Magnetic moments of NdNi2P4 (Fddd)

The starting structure is that of SrNi2P4 (Fddd), with Sr replaced by Nd.

VASP relaxed the atoms and the lattice in PBE, with PBE PAW potentials (P, Ni_pv, Nd_3), a 520 eV cutoff, Gaussian smearing of 0.1 eV and 6×6×6 k-points along the computed cell's own vectors. The spins are collinear and spin–orbit coupling is left out, so no moment has an orbital part. An atom's moment is the part within a sphere round it, so the atoms' moments needn't add up to the cell's.

Computing times, on virtual CPUs of a shared server
Method | k-points | Work | Runs | Total CPU time
PBE (VASP) | 6×6×6 | 1 cell of 14 atoms, relaxed | 6 | 5.1 h
A total includes any relaxation, mostly from another method's geometry, and further runs for band edges, spin states, other properties or references, whose cells and meshes can differ.

The 4f electrons of Nd are frozen in the core, as in Nd³⁺, so no computed moment includes theirs. By Hund's rules the free ion has 3.27 μB, from spin and orbit together, and a crystal's field can lower that. The PBE formation energy is against the pure elements, each relaxed by the same method, and has no fitted corrections. In a test on known compounds, such values lay typically 0.05 eV per atom from measured enthalpies, and over 0.18 in one case of ten. It doesn't show whether the crystal is stable against other compounds.

Property | Method and value
Net spin moment of the 14-atom cell, without the 4f electrons of Nd | PBE gives 0.00 μB
Formation energy | PBE gives −0.711 eV/atom
Volume | PBE gives 16.45 Å³ per atom

In PBE the state given has no atom with a moment of 0.1 μB or more, and no gap or one of under 0.1 eV. Its spins started with sizes of 1.5 μB on Ni. The crystal was first relaxed from a start with parallel spins, and two other patterns of signs were then tried at that geometry. Both ended with much the same moments as the first. An order that wasn't tried may lie lower. The relaxation kept the symmetry of the atoms and their starting spins. Any distortions of under 0.02 Å were then averaged out.

The crystal is orthorhombic (Fddd). Its 14-atom cell in extended XYZ format, in Å:
14
Lattice="5.1584 0 0 -2.5792 -4.6455 0 -2.5792 0 -9.6086" pbc="T T T"
P -2.907 -2.898 -8.556
P 2.252 -1.748 -1.052
P 0.328 -2.898 -1.052
P 0.328 -1.748 -8.556
P -0.962 -4.071 -5.857
P -0.962 -0.575 -3.752
P -1.617 -4.071 -3.752
P -1.617 -0.575 -5.857
Ni 0 0 -7.248
Ni 2.579 0 -2.361
Ni -1.29 -2.323 -7.165
Ni -1.29 -2.323 -2.443
Nd 0 0 0
Nd 1.29 -2.323 -4.804

Spin moments in μB, without the 4f electrons of Nd, in the same order of atoms:
PBE: 0.00 0.00 0.00 0.00 0.00 0.00 0.00 0.00 0.00 0.00 0.00 0.00 0.00 0.00